Relaxed structures: GeSn8C

Hydrostatic pressure was applied to GeSn8C. The atoms and the lattice relaxed at each pressure.

GeSn8C (R3m), at 0.5 GPa, relaxed in r2SCAN (VASP):
{"group": "R3m", "cell": {"a": 4.363, "c": 54.337}, "sites": [["C", "3a", 0, 0, 0.3485], ["Ge", "3a", 0, 0, 0.552], ["Sn", "3a", 0, 0, 0.0979], ["Sn", "3a", 0, 0, 0.1495], ["Sn", "3a", 0, 0, 0.3083], ["Sn", "3a", 0, 0, 0.5035], ["Sn", "3a", 0, 0, 0.6915], ["Sn", "3a", 0, 0, 0.7439], ["Sn", "3a", 0, 0, 0.9015], ["Sn", "3a", 0, 0, 0.9533]]}

GeSn8C (R3m), at 0.5 GPa, relaxed in PBEsol (VASP):
{"group": "R3m", "cell": {"a": 4.325, "c": 54.423}, "sites": [["C", "3a", 0, 0, 0.6512], ["Ge", "3a", 0, 0, 0.4479], ["Sn", "3a", 0, 0, 0.0468], ["Sn", "3a", 0, 0, 0.0983], ["Sn", "3a", 0, 0, 0.2567], ["Sn", "3a", 0, 0, 0.309], ["Sn", "3a", 0, 0, 0.4962], ["Sn", "3a", 0, 0, 0.6912], ["Sn", "3a", 0, 0, 0.8507], ["Sn", "3a", 0, 0, 0.902]]}

GeSn8C (R3m), at 1 GPa, relaxed in r2SCAN (VASP):
{"group": "R3m", "cell": {"a": 4.347, "c": 54.206}, "sites": [["C", "3a", 0, 0, 0.6514], ["Ge", "3a", 0, 0, 0.448], ["Sn", "3a", 0, 0, 0.0467], ["Sn", "3a", 0, 0, 0.0985], ["Sn", "3a", 0, 0, 0.2562], ["Sn", "3a", 0, 0, 0.3086], ["Sn", "3a", 0, 0, 0.4964], ["Sn", "3a", 0, 0, 0.6917], ["Sn", "3a", 0, 0, 0.8505], ["Sn", "3a", 0, 0, 0.9021]]}

GeSn8C (R3m), at 1 GPa, relaxed in PBEsol (VASP):
{"group": "R3m", "cell": {"a": 4.308, "c": 54.293}, "sites": [["C", "3a", 0, 0, 0.6511], ["Ge", "3a", 0, 0, 0.4479], ["Sn", "3a", 0, 0, 0.0468], ["Sn", "3a", 0, 0, 0.0983], ["Sn", "3a", 0, 0, 0.2568], ["Sn", "3a", 0, 0, 0.309], ["Sn", "3a", 0, 0, 0.4961], ["Sn", "3a", 0, 0, 0.6912], ["Sn", "3a", 0, 0, 0.8508], ["Sn", "3a", 0, 0, 0.902]]}

GeSn8C (R3m), at 1.5 GPa, relaxed in r2SCAN (VASP):
{"group": "R3m", "cell": {"a": 4.332, "c": 54.073}, "sites": [["C", "3a", 0, 0, 0.3487], ["Ge", "3a", 0, 0, 0.5521], ["Sn", "3a", 0, 0, 0.0979], ["Sn", "3a", 0, 0, 0.1495], ["Sn", "3a", 0, 0, 0.3083], ["Sn", "3a", 0, 0, 0.5036], ["Sn", "3a", 0, 0, 0.6914], ["Sn", "3a", 0, 0, 0.7437], ["Sn", "3a", 0, 0, 0.9016], ["Sn", "3a", 0, 0, 0.9533]]}

GeSn8C (R3m), at 1.5 GPa, relaxed in PBEsol (VASP):
{"group": "R3m", "cell": {"a": 4.293, "c": 54.172}, "sites": [["C", "3a", 0, 0, 0.651], ["Ge", "3a", 0, 0, 0.4479], ["Sn", "3a", 0, 0, 0.0468], ["Sn", "3a", 0, 0, 0.0983], ["Sn", "3a", 0, 0, 0.2569], ["Sn", "3a", 0, 0, 0.3091], ["Sn", "3a", 0, 0, 0.4961], ["Sn", "3a", 0, 0, 0.6912], ["Sn", "3a", 0, 0, 0.8508], ["Sn", "3a", 0, 0, 0.902]]}
